Relaxed structures: Rb2CuAuO4

In Rb2CuAuO4, every Rb atom was replaced by K or Cs. Each began in the structure of Rb2CuAuO4, and the atoms and the lattice relaxed within its symmetry.

K2CuAuO4 (Amm2), relaxed in HSE06 (doubtful: two programs disagree under PBEsol):
{"group": "Amm2", "cell": {"a": 5.704, "b": 4.465, "c": 11.793}, "sites": [["Au", "2b", 0.5, 0, 0.4973], ["Cu", "2a", 0, 0, 0.5017], ["K", "2a", 0, 0, 0.7994], ["K", "2b", 0.5, 0, 0.2033], ["O", "4c", 0.2266, 0, 0.393], ["O", "4c", 0.2354, 0, 0.6062]]}

K2CuAuO4 (Amm2), relaxed in r2SCAN (doubtful: two programs disagree under PBEsol):
{"group": "Amm2", "cell": {"a": 5.736, "b": 4.348, "c": 11.754}, "sites": [["Au", "2b", 0.5, 0, 0.4968], ["Cu", "2a", 0, 0, 0.502], ["K", "2a", 0, 0, 0.7991], ["K", "2b", 0.5, 0, 0.2038], ["O", "4c", 0.2254, 0, 0.3919], ["O", "4c", 0.2351, 0, 0.6072]]}

Cs2CuAuO4 (Amm2), relaxed in HSE06 (doubtful: two programs disagree under PBEsol):
{"group": "Amm2", "cell": {"a": 5.74, "b": 5.331, "c": 12.379}, "sites": [["Au", "2b", 0.5, 0, 0.4976], ["Cs", "2a", 0, 0, 0.8121], ["Cs", "2b", 0.5, 0, 0.1921], ["Cu", "2a", 0, 0, 0.5009], ["O", "4c", 0.2275, 0, 0.3983], ["O", "4c", 0.234, 0, 0.6004]]}

Cs2CuAuO4 (Amm2), relaxed in r2SCAN (doubtful: two programs disagree under PBEsol):
{"group": "Amm2", "cell": {"a": 5.768, "b": 5.268, "c": 12.336}, "sites": [["Au", "2b", 0.5, 0, 0.4971], ["Cs", "2a", 0, 0, 0.8135], ["Cs", "2b", 0.5, 0, 0.1915], ["Cu", "2a", 0, 0, 0.5011], ["O", "4c", 0.226, 0, 0.3973], ["O", "4c", 0.2336, 0, 0.6012]]}

K2CuAuO4 (Amm2), held on the lattice of Rb2CuAuO4, relaxed in HSE06 (doubtful: two programs disagree under PBEsol):
{"group": "Amm2", "cell": {"a": 5.723, "b": 4.862, "c": 12.081}, "sites": [["Au", "2b", 0.5, 0, 0.4981], ["Cu", "2a", 0, 0, 0.5011], ["K", "2a", 0, 0, 0.8007], ["K", "2b", 0.5, 0, 0.2015], ["O", "4c", 0.2277, 0, 0.3951], ["O", "4c", 0.2341, 0, 0.6042]]}

K2CuAuO4 (Amm2), held on the lattice of Rb2CuAuO4, relaxed in PBEsol (doubtful: two programs disagree under PBEsol):
{"group": "Amm2", "cell": {"a": 5.752, "b": 4.818, "c": 11.847}, "sites": [["Au", "2b", 0.5, 0, 0.4976], ["Cu", "2a", 0, 0, 0.5012], ["K", "2a", 0, 0, 0.8036], ["K", "2b", 0.5, 0, 0.1997], ["O", "4c", 0.2268, 0, 0.3925], ["O", "4c", 0.2342, 0, 0.6064]]}

K2CuAuO4 (Amm2), held on the lattice of Rb2CuAuO4, relaxed in r2SCAN (doubtful: two programs disagree under PBEsol):
{"group": "Amm2", "cell": {"a": 5.753, "b": 4.781, "c": 12.033}, "sites": [["Au", "2b", 0.5, 0, 0.4977], ["Cu", "2a", 0, 0, 0.5013], ["K", "2a", 0, 0, 0.8027], ["K", "2b", 0.5, 0, 0.2], ["O", "4c", 0.2263, 0, 0.3938], ["O", "4c", 0.2338, 0, 0.6053]]}
